Relaxed structures: MgYNiCu

One point defect at a time was put into MgYNiCu: Ni vacancy; Cu vacancy; Mg-on-Cu antisite. The perfect cell has 32 atoms. Its lattice was held, and the atoms relaxed.

MgYNiCu (F-43m), relaxed in LDA (CP2K):
{"group": "F-43m", "cell": {"a": 6.404}, "sites": [["Cu", "4c", 0.25, 0.25, 0.25], ["Mg", "4b", 0, 0, 0.5], ["Ni", "4d", 0.25, 0.25, 0.75], ["Y", "4a", 0, 0, 0]]}

A neutral Ni vacancy in MgYNiCu (F-43m), 32-atom cell, relaxed in r2SCAN (our DFT code):
{"group": "F-43m", "cell": {"a": 13.055}, "sites": [["Cu", "4a", 0, 0, 0], ["Cu", "4b", 0, 0, 0.5], ["Cu", "24g", 0.0036, 0.25, 0.25], ["Mg", "16e", 0.1211, 0.1211, 0.8789], ["Mg", "16e", 0.1235, 0.1235, 0.3765], ["Ni", "4c", 0.25, 0.25, 0.25], ["Ni", "24f", 0, 0, 0.252], ["Y", "16e", 0.1253, 0.1253, 0.1253], ["Y", "16e", 0.1267, 0.1267, 0.6267]]}

A neutral Ni vacancy in MgYNiCu (F-43m), 32-atom cell, relaxed in PBEsol (our DFT code):
{"group": "F-43m", "cell": {"a": 12.953}, "sites": [["Cu", "4a", 0, 0, 0], ["Cu", "4b", 0, 0, 0.5], ["Cu", "24g", 0.0036, 0.25, 0.25], ["Mg", "16e", 0.1218, 0.1218, 0.8782], ["Mg", "16e", 0.1238, 0.1238, 0.3762], ["Ni", "4c", 0.25, 0.25, 0.25], ["Ni", "24f", 0, 0, 0.2521], ["Y", "16e", 0.1252, 0.1252, 0.1252], ["Y", "16e", 0.1266, 0.1266, 0.6266]]}

A neutral Cu vacancy in MgYNiCu (F-43m), 32-atom cell, relaxed in r2SCAN (our DFT code):
{"group": "F-43m", "cell": {"a": 13.055}, "sites": [["Cu", "4b", 0, 0, 0.5], ["Cu", "24g", 0.0039, 0.25, 0.25], ["Mg", "16e", 0.128, 0.128, 0.372], ["Mg", "16e", 0.1299, 0.1299, 0.8701], ["Ni", "4c", 0.25, 0.25, 0.25], ["Ni", "4d", 0.25, 0.25, 0.75], ["Ni", "24f", 0, 0, 0.2539], ["Y", "16e", 0.1182, 0.1182, 0.1182], ["Y", "16e", 0.1248, 0.1248, 0.6248]]}

A neutral Cu vacancy in MgYNiCu (F-43m), 32-atom cell, relaxed in PBEsol (our DFT code):
{"group": "F-43m", "cell": {"a": 12.953}, "sites": [["Cu", "4b", 0, 0, 0.5], ["Cu", "24g", 0.0039, 0.25, 0.25], ["Mg", "16e", 0.1276, 0.1276, 0.3724], ["Mg", "16e", 0.1292, 0.1292, 0.8708], ["Ni", "4c", 0.25, 0.25, 0.25], ["Ni", "4d", 0.25, 0.25, 0.75], ["Ni", "24f", 0, 0, 0.254], ["Y", "16e", 0.1185, 0.1185, 0.1185], ["Y", "16e", 0.1249, 0.1249, 0.6249]]}

A neutral Mg-on-Cu antisite in MgYNiCu (F-43m), 32-atom cell, relaxed in r2SCAN (our DFT code):
{"group": "F-43m", "cell": {"a": 13.055}, "sites": [["Cu", "4b", 0, 0, 0.5], ["Cu", "24g", 0.0024, 0.25, 0.75], ["Mg", "4a", 0, 0, 0], ["Mg", "16e", 0.1235, 0.1235, 0.3765], ["Mg", "16e", 0.1283, 0.1283, 0.8717], ["Ni", "4c", 0.25, 0.25, 0.25], ["Ni", "4d", 0.25, 0.25, 0.75], ["Ni", "24f", 0, 0, 0.245], ["Y", "16e", 0.124, 0.124, 0.624], ["Y", "16e", 0.13, 0.13, 0.13]]}

A neutral Mg-on-Cu antisite in MgYNiCu (F-43m), 32-atom cell, relaxed in PBEsol (our DFT code):
{"group": "F-43m", "cell": {"a": 12.953}, "sites": [["Cu", "4b", 0, 0, 0.5], ["Cu", "24g", 0.0022, 0.25, 0.75], ["Mg", "4a", 0, 0, 0], ["Mg", "16e", 0.1236, 0.1236, 0.3764], ["Mg", "16e", 0.1284, 0.1284, 0.8716], ["Ni", "4c", 0.25, 0.25, 0.25], ["Ni", "4d", 0.25, 0.25, 0.75], ["Ni", "24f", 0, 0, 0.2452], ["Y", "16e", 0.124, 0.124, 0.624], ["Y", "16e", 0.1299, 0.1299, 0.1299]]}

A neutral Mg-on-Cu antisite in MgYNiCu (F-43m), 32-atom cell, relaxed in LDA (CP2K):
{"group": "F-43m", "cell": {"a": 12.808}, "sites": [["Cu", "4b", 0, 0, 0.5], ["Cu", "24g", 0.0023, 0.25, 0.75], ["Mg", "4a", 0, 0, 0], ["Mg", "16e", 0.1236, 0.1236, 0.3764], ["Mg", "16e", 0.1289, 0.1289, 0.8711], ["Ni", "4c", 0.25, 0.25, 0.25], ["Ni", "4d", 0.25, 0.25, 0.75], ["Ni", "24f", 0, 0, 0.2451], ["Y", "16e", 0.1239, 0.1239, 0.6239], ["Y", "16e", 0.1301, 0.1301, 0.1301]]}
